Relaxed structures: TiS3

In a sheet of TiS3, a fraction x of the Ti atoms was replaced by Zr. Every composition used one cell of 8 atoms with 2 of these sites, and the atoms and the in-plane lattice relaxed.

A sheet of TiS3, relaxed in r2SCAN+D3(BJ)-ATM (our DFT code):
8
Lattice="0 -4.9991 0 3.4019 0 0 0 0 18.7702" pbc="T T F"
S 0.85 -4.243 6.555
S 0.85 -2.21 6.555
Ti 2.551 -3.227 8.055
S 2.551 -0.727 8.95
S 0.85 -3.227 9.821
Ti 0.85 -0.727 10.715
S 2.551 -4.71 12.215
S 2.551 -1.744 12.215

A sheet of ZrTiS6, relaxed in r2SCAN (our DFT code):
8
Lattice="0 -5.121 0 3.5363 0 0 0 0 18.7278" pbc="T T F"
S 0.884 -4.321 6.513
S 0.884 -2.29 6.513
Ti 2.652 -3.305 7.989
S 2.652 -0.745 8.83
S 0.884 -3.305 9.747
Zr 0.884 -0.745 10.705
S 2.652 -4.83 12.307
S 2.652 -1.78 12.307

A sheet of ZrTiS6, relaxed in r2SCAN+D3(BJ)-ATM (our DFT code):
8
Lattice="0 -5.0835 0 3.523 0 0 0 0 18.7278" pbc="T T F"
S 0.881 -4.296 6.514
S 0.881 -2.266 6.514
Ti 2.642 -3.281 7.989
S 2.642 -0.739 8.829
S 0.881 -3.281 9.747
Zr 0.881 -0.739 10.705
S 2.642 -4.787 12.306
S 2.642 -1.775 12.306

A sheet of ZrTiS6, relaxed in LDA (CP2K):
8
Lattice="0 -4.9554 0 3.4542 0 0 0 0 18.7278" pbc="T T F"
S 0.864 -4.215 6.554
S 0.864 -2.182 6.554
Ti 2.591 -3.198 7.998
S 2.591 -0.721 8.823
S 0.864 -3.198 9.751
Zr 0.864 -0.721 10.694
S 2.591 -4.639 12.269
S 2.591 -1.758 12.269

A sheet of ZrS3, relaxed in r2SCAN+D3(BJ)-ATM (our DFT code):
8
Lattice="0 -5.1531 0 3.636 0 0 0 0 18.8305" pbc="T T F"
S 0.909 -4.36 6.464
S 0.909 -2.292 6.464
Zr 2.727 -3.326 8.033
S 2.727 -0.749 8.931
S 0.909 -3.326 9.899
Zr 0.909 -0.749 10.797
S 2.727 -4.868 12.366
S 2.727 -1.784 12.366
